Crystal record: Bi3SbS2Se4 (Cm)

Bi3SbS2Se4 was modelled from Bi3SbS2Te4 (Cm; itself made from Bi2Te3 by substitution) by replacing Te by Se.

How was it computed?
Structure relaxed by r2SCAN+D3(BJ) in the program VASP. Also run on that structure: the hybrid HSE06+D3(BJ) (VASP). Relaxed separately: rev-vdW-DF2 (VASP).

Computing times, on virtual CPUs of a shared Intel Xeon server
Method | k-points | One run
r2SCAN+D3(BJ) (VASP) | 6×3×6 | not given
r2SCAN+D3(BJ) (GPAW) | 6×3×6 | 20 min on 8 CPUs
rev-vdW-DF2 (VASP) | 6×3×6 | not given
r2SCAN+rVV10 (VASP) | 6×3×6 | not given
HSE06+D3(BJ) (VASP) | 3×2×3 | not given
One run is the wall time to compute the 10-atom cell from scratch, at fixed geometry with those k-points, plus any analysis of its bands, orbitals and charges, which differs between methods.

Spin-orbit coupling is left out of the properties listed below, though the crystal holds Bi. The formation energy's elemental references include the S8 molecule.

Where are the atoms?
The crystal is monoclinic (Cm). Its primitive cell in POSCAR format:
Bi3SbS2Se4
1.0
0 4.0674 0
-0.8277 0 7.0146
9.6579 -2.0337 -0.0358
S Sb Se Bi
2 1 4 3
Direct
0.5008 0.4962 0.0017
0.8265 0.6078 0.653
0.0975 0.6933 0.195
0.1798 0.4069 0.3597
0.9995 0.0002 0.999
0.3204 0.1079 0.6408
0.6755 0.8792 0.351
0.9046 0.3074 0.8091
0.5965 0.2061 0.1931
0.3988 0.7951 0.7977

Sb has 2 S at 2.99 and 4 Se at 2.72 to 3.04 Å.

What does the calculation predict?
Property | r2SCAN+D3(BJ) | HSE06+D3(BJ) | rev-vdW-DF2
Band gap (eV) | 0.54 | 0.76 | 0.18
Formation energy (eV/atom) | −0.407 | n/a | −0.386
Volume per atom (Å³) | 27.54 | n/a | 27.52
Harmonic-mean electron mass (m_e) | 0.171 | n/a | n/a
Harmonic-mean hole mass (m_e) | 0.31 | n/a | n/a

In r2SCAN+D3(BJ) the gap is direct.